Relaxed structures: WNiSi4

In WNiSi4 at 2.5 GPa, every W atom was replaced by Mo, Pd, Ir or Pt. Each began in the structure of WNiSi4, and the atoms and the lattice relaxed at 2.5 GPa within its symmetry.

MoNiSi4 (R-3m), at 2.5 GPa, relaxed in PBEsol (VASP):
{"group": "R-3m", "cell": {"a": 3.673, "c": 21.601}, "sites": [["Mo", "3b", 0, 0, 0.5], ["Ni", "3a", 0, 0, 0], ["Si", "6c", 0, 0, 0.1051], ["Si", "6c", 0, 0, 0.3764]]}

PdNiSi4 (R-3m), at 2.5 GPa, relaxed in PBEsol (VASP):
{"group": "R-3m", "cell": {"a": 3.917, "c": 19.312}, "sites": [["Ni", "3a", 0, 0, 0], ["Pd", "3b", 0, 0, 0.5], ["Si", "6c", 0, 0, 0.1195], ["Si", "6c", 0, 0, 0.3709]]}
